Crystal record: La2SbTe (R-3m)

La2SbTe was derived from La2AsTe (R-3m) by replacing As by Sb.

Method
We optimised the atoms and lattice with plane-wave r2SCAN, keeping the symmetry. For comparison we relaxed it with the hybrid HSE06.

Computing times, on virtual CPUs of a shared AMD EPYC server
Method | k-points | One run
r2SCAN | 9×9×9 | 59 s on 1 CPU
r2SCAN+SOC | 9×9×9 | 96 s on 2 CPUs
HSE06 | 7×7×7 | 44 s on 4 CPUs
One run is the wall time to compute the 4-atom cell from scratch, at fixed geometry with those k-points, plus any analysis of its bands, orbitals and charges, which differs between methods.

The plasma energy is the unscreened one, from the bands' slopes on the Fermi surface, which was sampled on a fine grid of its own, and not on the k-mesh. It is not the plasmon's energy, which is shifted by transitions between bands. Among metals that have been measured, Drude fits to optical data mostly come within 10% of such values for simple and noble metals. They are up to about 40% lower for transition metals and their compounds, and lower still for strongly correlated ones. The mean over directions is a root mean square. The resistivity is only the part that phonons cause in a perfect, ordered crystal, by the Boltzmann equation with harmonic phonons and no thermal expansion. In tests, half of 74 compounds measured 1.1 to 2 times r2SCAN's value, or 1.2 to 2.1 times PBEsol's, in part from their defects. A quarter measured more, carbides often several times as much, and a few about a third less than was computed. The mean over directions is the inverse of the mean conductivity, and is near a polycrystal's value. HSE06 tends to make a metal's bands too wide and its moments too large, so a GGA is often nearer to measurement.

Structure
The crystal is trigonal (R-3m). Its primitive cell in POSCAR format:
La2SbTe
1.0
2.309 3.9993 0
-2.309 3.9993 0
0 -2.6662 7.5444
Sb Te La
1 1 2
Direct
0 0 0
0.5 0.5 0.5
0.253 0.253 0.7591
0.747 0.747 0.2409

Properties
Formation energy (eV/atom): r2SCAN gives −1.730, HSE06 gives −1.717
Volume per atom (Å³): r2SCAN gives 34.83, HSE06 gives 34.30
Resistivity from phonons at 300 K (mean over directions), in μΩ cm: r2SCAN gives 22.1
Drude plasma energy (mean over directions), in eV: r2SCAN gives 3.93

It has no band gap in r2SCAN. It has none in HSE06 either.

Stability
At 0 K, r2SCAN finds no imaginary vibration in a supercell of 256 atoms.